Relaxed structures: Ga2Te2ClI

Biaxial strain was applied to a sheet of Ga2Te2ClI in its plane. Positive strain is tensile. Only the atoms relaxed in the strained cells.

A sheet of Ga2Te2ClI, relaxed in PBEsol (GPAW):
6
Lattice="5.842 0 0 0 4.1198 0 0 0 18.4033" pbc="T T F"
I 4.475 2.06 6.412
Te 1.384 0 8.048
Ga 2.998 2.06 8.497
Ga 0.074 0 10.322
Te 4.305 2.06 10.78
Cl 1.516 0 11.994

A sheet of Ga2Te2ClI, +0.75% biaxial strain in its plane, relaxed in PBEsol (GPAW):
6
Lattice="5.8853 0 0 0 4.1507 0 0 0 18.4033" pbc="T T F"
I 4.512 2.075 6.433
Te 1.406 0 8.051
Ga 3.013 2.075 8.503
Ga 0.068 0 10.313
Te 4.349 2.075 10.773
Cl 1.514 0 11.981

A sheet of Ga2Te2ClI, +1.5% biaxial strain in its plane, relaxed in PBEsol (GPAW):
6
Lattice="5.9292 0 0 0 4.1816 0 0 0 18.4033" pbc="T T F"
I 4.547 2.091 6.451
Te 1.429 0 8.055
Ga 3.03 2.091 8.508
Ga 0.063 0 10.305
Te 4.393 2.091 10.764
Cl 1.509 0 11.972

A sheet of Ga2Te2ClI, +3% biaxial strain in its plane, relaxed in PBEsol (GPAW):
6
Lattice="6.0168 0 0 0 4.2434 0 0 0 18.4033" pbc="T T F"
I 4.611 2.122 6.476
Te 1.479 0 8.066
Ga 3.07 2.122 8.514
Ga 0.057 0 10.289
Te 4.486 2.122 10.743
Cl 1.49 0 11.966
